Tetragonal Ba4GeP from first principles

The starting structure is a calculated one from the Alexandria database (agm005835048).

Method
r2SCAN: meta-GGA DFT (our DFT code), gave the structure
HSE06: hybrid DFT (our DFT code), relaxed for itself
PBEsol: plane-wave DFT (our DFT code), relaxed for itself
PET-OMat-S: machine-learned potential, relaxed for itself

Computing times, on virtual CPUs of a shared AMD EPYC server
Method | k-points | One run
r2SCAN (our DFT code) | 7×7×5 | 34 s on 1 CPU
r2SCAN (VASP) | 7×7×5 | not given
PBEsol (our DFT code) | 7×7×5 | 29 s on 1 CPU
r2SCAN+SOC (our DFT code) | 7×7×5 | 75 s on 1 CPU
HSEsol (our DFT code) | 7×7×5 | 48 s on 6 CPUs
HSE06 (our DFT code) | 7×7×5 | 48 s on 6 CPUs
PET-OMat-S | n/a | under 1 s on 1 CPU
One run is the wall time to compute the 6-atom cell from scratch, at fixed geometry with those k-points, plus any analysis of its bands, orbitals and charges, which differs between methods.

The formation energy's elemental references include orthorhombic P. HSE06 tends to make a metal's bands too wide and its moments too large, so a GGA is often nearer to measurement. The density of states is a broadened average over interpolated bands, and can be 20% or more from the value at the Fermi level itself.

Structure
The crystal is tetragonal (P4/mmm). Its primitive cell in extended XYZ format, in Å:
6
Lattice="5.5582 0 0 0 5.5582 0 0 0 7.8371" pbc="T T T"
P 2.779 2.779 3.919
Ge 0 0 0
Ba 0 2.779 2.011
Ba 0 2.779 5.826
Ba 2.779 0 2.011
Ba 2.779 0 5.826

Properties
Formation energy (eV/atom): r2SCAN gives −0.820, HSE06 gives −0.739, PBEsol gives −0.681, PET-OMat-S gives −0.630
Volume per atom (Å³): r2SCAN gives 40.35, HSE06 gives 40.41, PBEsol gives 38.19, PET-OMat-S gives 41.24
Bulk modulus (GPa): HSE06 gives 27, PBEsol gives 27, PET-OMat-S gives 24
Density of states within 0.4 eV of E_F (states/eV per atom): r2SCAN gives 0.53, HSE06 gives 0.46, PBEsol gives 0.64
Shear modulus (GPa): HSE06 gives 13, PBEsol gives 10, PET-OMat-S gives 5
Debye temperature from elasticity (K): HSE06 gives 164, PBEsol gives 144, PET-OMat-S gives 107

It has no band gap in r2SCAN, and the states at the Fermi level are mainly Ba d and Ba p. It has none in HSEsol or HSE06 either. Local-orbital PBEsol in the program SIESTA disagrees on the density of states within 0.4 eV of E_F, giving 0.98 states/eV per atom.

Stability
At 0 K, PBEsol finds no imaginary vibration at the zone centre.